Relaxed structures: CuBC4N4

In CuBC4N4, one Cu atom in 4 was replaced by Hf, Ta or Re. All runs used one cell of 40 atoms, in which the atoms and the lattice relaxed.

CuBC4N4 (P-43m), relaxed in PBE0:
{"group": "P-43m", "cell": {"a": 5.436}, "sites": [["B", "1b", 0.5, 0.5, 0.5], ["C", "4e", 0.3317, 0.3317, 0.6683], ["Cu", "1a", 0, 0, 0], ["N", "4e", 0.2099, 0.2099, 0.7901]]}

Hf substituting for Cu in CuBC4N4 (P-43m), 1 in 4, spin-polarized, relaxed in r2SCAN:
{"group": "I-43m", "cell": {"a": 10.868}, "sites": [["B", "8c", 0.2446, 0.2446, 0.2446], ["C", "8c", 0.1722, 0.1722, 0.8278], ["C", "24g", 0.1606, 0.1606, 0.3297], ["Cu", "6b", 0, 0, 0.5], ["Hf", "2a", 0, 0, 0], ["N", "8c", 0.1097, 0.1097, 0.8903], ["N", "24g", 0.1013, 0.1013, 0.3948]]}

Hf substituting for Cu in CuBC4N4 (P-43m), 1 in 4, spin-polarized, relaxed in PBEsol:
{"group": "I-43m", "cell": {"a": 10.84}, "sites": [["B", "8c", 0.2442, 0.2442, 0.2442], ["C", "8c", 0.1725, 0.1725, 0.8275], ["C", "24g", 0.1602, 0.1602, 0.3296], ["Cu", "6b", 0, 0, 0.5], ["Hf", "2a", 0, 0, 0], ["N", "8c", 0.1094, 0.1094, 0.8906], ["N", "24g", 0.1005, 0.1005, 0.3955]]}

Hf substituting for Cu in CuBC4N4 (P-43m), 1 in 4, spin-polarized, relaxed in r2SCAN+rVV10:
{"group": "I-43m", "cell": {"a": 10.836}, "sites": [["B", "8c", 0.2444, 0.2444, 0.2444], ["C", "8c", 0.1724, 0.1724, 0.8276], ["C", "24g", 0.1603, 0.1603, 0.3296], ["Cu", "6b", 0, 0, 0.5], ["Hf", "2a", 0, 0, 0], ["N", "8c", 0.1097, 0.1097, 0.8903], ["N", "24g", 0.101, 0.101, 0.3951]]}

Hf substituting for Cu in CuBC4N4 (P-43m), 1 in 4, spin-polarized, relaxed in PBE0:
{"group": "I-43m", "cell": {"a": 10.954}, "sites": [["B", "8c", 0.2458, 0.2458, 0.2458], ["C", "8c", 0.1715, 0.1715, 0.8285], ["C", "24g", 0.1622, 0.1622, 0.3301], ["Cu", "6b", 0, 0, 0.5], ["Hf", "2a", 0, 0, 0], ["N", "8c", 0.1099, 0.1099, 0.8901], ["N", "24g", 0.1031, 0.1031, 0.3932]]}

Ta substituting for Cu in CuBC4N4 (P-43m), 1 in 4, relaxed in r2SCAN:
{"group": "I-43m", "cell": {"a": 10.825}, "sites": [["B", "8c", 0.2475, 0.2475, 0.2475], ["C", "8c", 0.1689, 0.1689, 0.8311], ["C", "24g", 0.1627, 0.1627, 0.3321], ["Cu", "6b", 0, 0, 0.5], ["N", "8c", 0.1061, 0.1061, 0.8939], ["N", "24g", 0.1022, 0.1022, 0.3956], ["Ta", "2a", 0, 0, 0]]}

Ta substituting for Cu in CuBC4N4 (P-43m), 1 in 4, relaxed in PBEsol:
{"group": "I-43m", "cell": {"a": 10.796}, "sites": [["B", "8c", 0.2473, 0.2473, 0.2473], ["C", "8c", 0.1691, 0.1691, 0.8309], ["C", "24g", 0.1625, 0.1625, 0.3321], ["Cu", "6b", 0, 0, 0.5], ["N", "8c", 0.1057, 0.1057, 0.8943], ["N", "24g", 0.1015, 0.1015, 0.3963], ["Ta", "2a", 0, 0, 0]]}

Ta substituting for Cu in CuBC4N4 (P-43m), 1 in 4, relaxed in r2SCAN+rVV10:
{"group": "I-43m", "cell": {"a": 10.792}, "sites": [["B", "8c", 0.2473, 0.2473, 0.2473], ["C", "8c", 0.1691, 0.1691, 0.8309], ["C", "24g", 0.1625, 0.1625, 0.332], ["Cu", "6b", 0, 0, 0.5], ["N", "8c", 0.1061, 0.1061, 0.8939], ["N", "24g", 0.1019, 0.1019, 0.3959], ["Ta", "2a", 0, 0, 0]]}

Ta substituting for Cu in CuBC4N4 (P-43m), 1 in 4, relaxed in PBE0:
{"group": "I-43m", "cell": {"a": 10.91}, "sites": [["B", "8c", 0.2488, 0.2488, 0.2488], ["C", "8c", 0.1681, 0.1681, 0.8319], ["C", "24g", 0.1645, 0.1645, 0.3325], ["Cu", "6b", 0, 0, 0.5], ["N", "8c", 0.1063, 0.1063, 0.8937], ["N", "24g", 0.1042, 0.1042, 0.3941], ["Ta", "2a", 0, 0, 0]]}

Ta substituting for Cu in CuBC4N4 (P-43m), 1 in 4, relaxed in HSE06:
{"group": "I-43m", "cell": {"a": 10.909}, "sites": [["B", "8c", 0.2489, 0.2489, 0.2489], ["C", "8c", 0.168, 0.168, 0.832], ["C", "24g", 0.1646, 0.1646, 0.3326], ["Cu", "6b", 0, 0, 0.5], ["N", "8c", 0.1062, 0.1062, 0.8938], ["N", "24g", 0.1042, 0.1042, 0.3942], ["Ta", "2a", 0, 0, 0]]}

Re substituting for Cu in CuBC4N4 (P-43m), 1 in 4, spin-polarized, relaxed in r2SCAN:
{"group": "I-43m", "cell": {"a": 10.786}, "sites": [["B", "8c", 0.2495, 0.2495, 0.2495], ["C", "8c", 0.1663, 0.1663, 0.8337], ["C", "24g", 0.1643, 0.1643, 0.3339], ["Cu", "6b", 0, 0, 0.5], ["N", "8c", 0.1036, 0.1036, 0.8964], ["N", "24g", 0.1029, 0.1029, 0.3963], ["Re", "2a", 0, 0, 0]]}

Re substituting for Cu in CuBC4N4 (P-43m), 1 in 4, spin-polarized, relaxed in PBEsol:
{"group": "I-43m", "cell": {"a": 10.757}, "sites": [["B", "8c", 0.2493, 0.2493, 0.2493], ["C", "8c", 0.1664, 0.1664, 0.8336], ["C", "24g", 0.1641, 0.1641, 0.3339], ["Cu", "6b", 0, 0, 0.5], ["N", "8c", 0.103, 0.103, 0.897], ["N", "24g", 0.1022, 0.1022, 0.397], ["Re", "2a", 0, 0, 0]]}

Re substituting for Cu in CuBC4N4 (P-43m), 1 in 4, spin-polarized, relaxed in r2SCAN+rVV10:
{"group": "I-43m", "cell": {"a": 10.754}, "sites": [["B", "8c", 0.2492, 0.2492, 0.2492], ["C", "8c", 0.1666, 0.1666, 0.8334], ["C", "24g", 0.164, 0.164, 0.3337], ["Cu", "6b", 0, 0, 0.5], ["N", "8c", 0.1036, 0.1036, 0.8964], ["N", "24g", 0.1026, 0.1026, 0.3965], ["Re", "2a", 0, 0, 0]]}
